SnZnO2 (Pmma)

The starting structure is that of SnO (P4/nmm), with 1/2 of the Sn replaced by Zn in one ordered arrangement.

We optimised the atoms and lattice with plane-wave rev-vdW-DF2 in VASP, keeping the symmetry.

Computing times, on virtual CPUs of a shared server
Method | k-points | One run
rev-vdW-DF2 (VASP) | 7×7×8 | 3.1 min on 2 CPUs
One run is the wall time to compute the 8-atom cell from scratch, at fixed geometry with those k-points, plus any analysis of its bands, orbitals and charges, which differs between methods.

A machine-learned potential finds that this structure, once disturbed, distorts and gains at least 172 meV per atom.

Formation energy (eV/atom): rev-vdW-DF2 gives −1.269
Volume per atom (Å³): rev-vdW-DF2 gives 18.13

It has no band gap in rev-vdW-DF2.

The crystal is orthorhombic (Pmma). Its primitive cell in extended XYZ format, in Å:
8
Lattice="5.5255 0 0 0 5.5407 0 0 0 4.7363" pbc="T T T"
O 2.763 4.14 0
O 2.763 1.401 0
O 0 1.401 0
O 0 4.14 0
Zn 4.144 0 0.421
Zn 1.381 0 4.315
Sn 1.381 2.77 1.133
Sn 4.144 2.77 3.604

Zn has 4 O at 2.01 Å; Sn has 4 O at 2.25 Å.